Relaxed structures: Ti4V3C2N5

One point defect at a time was put into Ti4V3C2N5: Ti vacancy (site 1 of 2); V vacancy (next to 2 C and 4 N). The perfect cell has 28 atoms. Its lattice was held, and the atoms relaxed.

Ti4V3C2N5 (P-1), relaxed in r2SCAN:
{"group": "P-1", "cell": {"a": 2.951, "b": 6.693, "c": 7.27, "alpha": 112.07, "beta": 90.0, "gamma": 102.74}, "sites": [["C", "2i", 0.4287, 0.8576, 0.7849], ["N", "1b", 0, 0, 0.5], ["N", "2i", 0.1437, 0.2875, 0.9282], ["N", "2i", 0.2861, 0.5725, 0.3589], ["Ti", "2i", 0.2894, 0.5786, 0.8541], ["Ti", "2i", 0.4318, 0.8635, 0.2874], ["V", "1a", 0, 0, 0], ["V", "2i", 0.145, 0.2896, 0.4192]]}

Ti4V3C2N5 (P-1), relaxed in PBEsol:
{"group": "P-1", "cell": {"a": 2.934, "b": 6.63, "c": 7.218, "alpha": 111.87, "beta": 90.0, "gamma": 102.78}, "sites": [["C", "2i", 0.4289, 0.8579, 0.7852], ["N", "1b", 0, 0, 0.5], ["N", "2i", 0.1433, 0.2867, 0.9284], ["N", "2i", 0.286, 0.572, 0.3599], ["Ti", "2i", 0.2886, 0.577, 0.8546], ["Ti", "2i", 0.4308, 0.8616, 0.2875], ["V", "1a", 0, 0, 0], ["V", "2i", 0.1444, 0.2888, 0.4204]]}

Ti4V3C2N5 (P-1), relaxed in r2SCAN+D3(BJ):
{"group": "P-1", "cell": {"a": 2.939, "b": 6.66, "c": 7.238, "alpha": 112.02, "beta": 90.0, "gamma": 102.74}, "sites": [["C", "2i", 0.4288, 0.8577, 0.785], ["N", "1b", 0, 0, 0.5], ["N", "2i", 0.1438, 0.2876, 0.9282], ["N", "2i", 0.2862, 0.5727, 0.3591], ["Ti", "2i", 0.2893, 0.5783, 0.854], ["Ti", "2i", 0.4316, 0.8631, 0.2873], ["V", "1a", 0, 0, 0], ["V", "2i", 0.1447, 0.2891, 0.4194]]}

A neutral Ti vacancy (site 1 of 2) in Ti4V3C2N5 (P-1), 28-atom cell, relaxed in r2SCAN:
27
Lattice="0 -5.9015 0 6.5279 -1.4754 -0.0251 3.753 1.4754 6.6945" pbc="T T T"
V 0.081 -2.987 0.074
N 4.539 -4.428 0.454
N 4.45 -1.475 0.478
Ti 2.355 -1.47 0.951
C 6.883 -5.901 1.401
C 6.874 -2.958 1.44
Ti 4.691 -5.873 1.898
Ti 4.759 -2.974 1.926
N 2.741 -2.909 2.429
N 2.714 -0.039 2.443
V 7.282 -1.368 2.703
V 7.375 -4.527 2.758
N 5.127 -4.417 3.325
N 5.138 -1.481 3.325
V 2.954 -4.41 3.757
V 3.075 -1.484 3.991
N 7.529 -5.915 4.268
N 7.558 -2.961 4.291
Ti 5.426 0.009 4.702
Ti 5.479 -2.943 4.829
C 3.414 -2.962 5.268
C 3.412 0.014 5.27
Ti 7.876 -4.405 5.76
Ti 7.887 -1.5 5.761
N 5.816 -4.476 6.154
N 5.817 -1.422 6.152
V 3.796 -4.408 6.619

A neutral Ti vacancy (site 1 of 2) in Ti4V3C2N5 (P-1), 28-atom cell, relaxed in PBEsol:
27
Lattice="0 -5.8671 0 6.4656 -1.4668 -0.0169 3.7256 1.4668 6.6609" pbc="T T T"
V 0.077 -2.966 0.048
N 4.484 -4.401 0.457
N 4.419 -1.466 0.477
Ti 2.345 -1.463 0.952
C 6.833 -5.867 1.397
C 6.802 -2.938 1.435
Ti 4.662 -5.839 1.892
Ti 4.703 -2.958 1.918
N 2.706 -2.904 2.413
N 2.687 -0.031 2.431
V 7.204 -1.377 2.717
V 7.277 -4.484 2.758
N 5.09 -4.391 3.314
N 5.092 -1.473 3.313
V 2.958 -4.386 3.767
V 3.049 -1.48 3.944
N 7.471 -5.876 4.25
N 7.495 -2.938 4.26
Ti 5.394 0.006 4.682
Ti 5.438 -2.927 4.795
C 3.387 -2.945 5.244
C 3.388 0.011 5.244
Ti 7.798 -4.38 5.738
Ti 7.81 -1.49 5.741
N 5.762 -4.441 6.14
N 5.768 -1.421 6.136
V 3.774 -4.379 6.608

A neutral Ti vacancy (site 1 of 2) in Ti4V3C2N5 (P-1), 28-atom cell, relaxed in r2SCAN+D3(BJ):
27
Lattice="0 -5.8773 0 6.4964 -1.4693 -0.0227 3.7373 1.4693 6.6694" pbc="T T T"
V 0.08 -2.974 0.069
N 4.511 -4.409 0.454
N 4.432 -1.469 0.477
Ti 2.346 -1.463 0.953
C 6.854 -5.877 1.395
C 6.839 -2.946 1.436
Ti 4.674 -5.849 1.892
Ti 4.736 -2.962 1.917
N 2.728 -2.9 2.417
N 2.702 -0.036 2.433
V 7.242 -1.366 2.7
V 7.332 -4.508 2.751
N 5.108 -4.399 3.314
N 5.117 -1.475 3.314
V 2.944 -4.393 3.745
V 3.064 -1.479 3.97
N 7.494 -5.89 4.257
N 7.522 -2.947 4.272
Ti 5.405 0.008 4.688
Ti 5.455 -2.932 4.81
C 3.399 -2.95 5.248
C 3.399 0.013 5.251
Ti 7.838 -4.386 5.74
Ti 7.849 -1.493 5.741
N 5.791 -4.454 6.137
N 5.791 -1.419 6.135
V 3.78 -4.388 6.599

A neutral V vacancy (next to 2 C and 4 N) in Ti4V3C2N5 (P-1), 28-atom cell, relaxed in r2SCAN:
27
Lattice="0 -5.9015 0 6.5279 -1.4754 -0.0251 3.753 1.4754 6.6945" pbc="T T T"
V 6.565 -1.483 0.071
N 4.472 -4.419 0.477
N 4.463 -1.486 0.485
Ti 2.356 -4.447 1.018
Ti 2.331 -1.431 1.01
C 6.879 -5.872 1.383
C 6.86 -2.963 1.405
Ti 4.889 -5.921 1.936
Ti 4.864 -2.93 1.909
N 2.707 -2.945 2.395
N 2.81 0.003 2.383
V 7.202 -4.402 2.68
N 5.157 -4.429 3.325
N 5.042 -1.477 3.358
V 2.948 -1.425 3.846
V 2.973 -4.49 3.951
N 7.56 -5.862 4.324
N 7.555 -3.003 4.332
Ti 5.49 -2.943 4.713
Ti 5.54 -0.026 4.716
C 3.409 -2.961 5.216
C 3.423 0.005 5.249
Ti 7.895 -1.489 5.668
Ti 7.934 -4.433 5.759
N 5.827 -4.419 6.209
N 5.823 -1.478 6.201
V 3.714 -1.467 6.557

A neutral V vacancy (next to 2 C and 4 N) in Ti4V3C2N5 (P-1), 28-atom cell, relaxed in PBEsol:
27
Lattice="0 -5.8671 0 6.4656 -1.4668 -0.0169 3.7256 1.4668 6.6609" pbc="T T T"
V 6.496 -1.473 0.059
N 4.435 -4.393 0.477
N 4.425 -1.478 0.483
Ti 2.35 -4.423 1.008
Ti 2.326 -1.428 0.999
C 6.816 -5.847 1.392
C 6.798 -2.94 1.411
Ti 4.833 -5.886 1.927
Ti 4.808 -2.914 1.906
N 2.688 -2.93 2.396
N 2.771 0.003 2.386
V 7.138 -4.379 2.695
N 5.104 -4.403 3.313
N 5.007 -1.467 3.343
V 2.931 -1.423 3.821
V 2.955 -4.455 3.913
N 7.499 -5.831 4.29
N 7.485 -2.979 4.301
Ti 5.451 -2.924 4.694
Ti 5.489 -0.023 4.696
C 3.387 -2.941 5.198
C 3.397 0.004 5.223
Ti 7.855 -4.405 5.736
Ti 7.817 -1.478 5.654
N 5.773 -4.394 6.18
N 5.766 -1.47 6.178
V 3.697 -1.46 6.547

A neutral V vacancy (next to 2 C and 4 N) in Ti4V3C2N5 (P-1), 28-atom cell, relaxed in r2SCAN+D3(BJ):
27
Lattice="0 -5.8773 0 6.4964 -1.4693 -0.0227 3.7373 1.4693 6.6694" pbc="T T T"
V 6.532 -1.478 0.071
N 4.45 -4.401 0.476
N 4.441 -1.48 0.483
Ti 2.347 -4.428 1.014
Ti 2.322 -1.425 1.007
C 6.847 -5.851 1.384
C 6.828 -2.948 1.406
Ti 4.866 -5.896 1.929
Ti 4.839 -2.918 1.904
N 2.697 -2.934 2.388
N 2.793 0.004 2.377
V 7.169 -4.384 2.68
N 5.129 -4.411 3.314
N 5.022 -1.471 3.346
V 2.939 -1.417 3.831
V 2.964 -4.476 3.931
N 7.524 -5.84 4.302
N 7.518 -2.988 4.313
Ti 5.465 -2.931 4.697
Ti 5.513 -0.026 4.7
C 3.395 -2.948 5.196
C 3.41 0.005 5.232
Ti 7.858 -1.482 5.647
Ti 7.896 -4.416 5.737
N 5.8 -4.401 6.185
N 5.796 -1.473 6.18
V 3.7 -1.46 6.537
